Monoclinic Hg6Sn2Se7Te from first principles

Hg6Sn2Se7Te was built from Pb6Sn2Se7Te (Pm; itself made from PbSe by substitution) by replacing Pb by Hg.

Method
Structure relaxed by PBEsol in the program VASP. Relaxed separately: the machine-learned potential PET-OMAD-S.

Computing times, on virtual CPUs of a shared server
Method | k-points | One run
PBEsol (VASP) | 4×8×4 | 3.7 min on 8 CPUs
r2SCAN (VASP) | 4×8×4 | 4.8 min on 16 CPUs
HSE06 (VASP) | 2×5×2 | 24 min on 12 CPUs
PET-OMAD-S | n/a | under 1 s on 1 CPU
One run is the wall time to compute the 16-atom cell from scratch, at fixed geometry with those k-points, plus any analysis of its bands, orbitals and charges, which differs between methods.

A machine-learned potential finds that this structure, once disturbed, distorts and gains at least 38 meV per atom. The density of states is a broadened average over interpolated bands, and can be 20% or more from the value at the Fermi level itself.

Properties
Property | Method and value
Formation energy (eV/atom) | PBEsol gives −0.221, PET-OMAD-S gives −0.215
Volume per atom (Å³) | PBEsol gives 24.10, PET-OMAD-S gives 24.18
Bulk modulus (GPa) | PET-OMAD-S gives 42
Density of states within 0.4 eV of E_F (states/eV per atom) | PBEsol gives 0.26

It has no band gap in PBEsol.

Stability
At 0 K, PET-OMAD-S finds no imaginary vibration in a supercell of 64 atoms.

Structure
The crystal is monoclinic (Pm). Its primitive cell in extended XYZ format, in Å:
16
Lattice="9.9784 0 -0.02 0 4.1034 0 -3.3439 0 9.4226" pbc="T T T"
Se 1.558 0 2.292
Se -1.594 0 4.716
Se 1.662 2.052 5.923
Se 5.008 0 7.133
Se -1.642 2.052 8.219
Se 1.652 0 9.347
Se 8.273 2.052 1.156
Sn -0.036 0 7.055
Sn 3.347 2.052 8.254
Te 4.979 2.052 3.522
Hg 9.934 0 0.021
Hg 3.22 2.052 1.176
Hg 6.718 0 2.301
Hg 0.001 2.052 3.513
Hg 3.262 0 4.72
Hg 6.732 2.052 5.871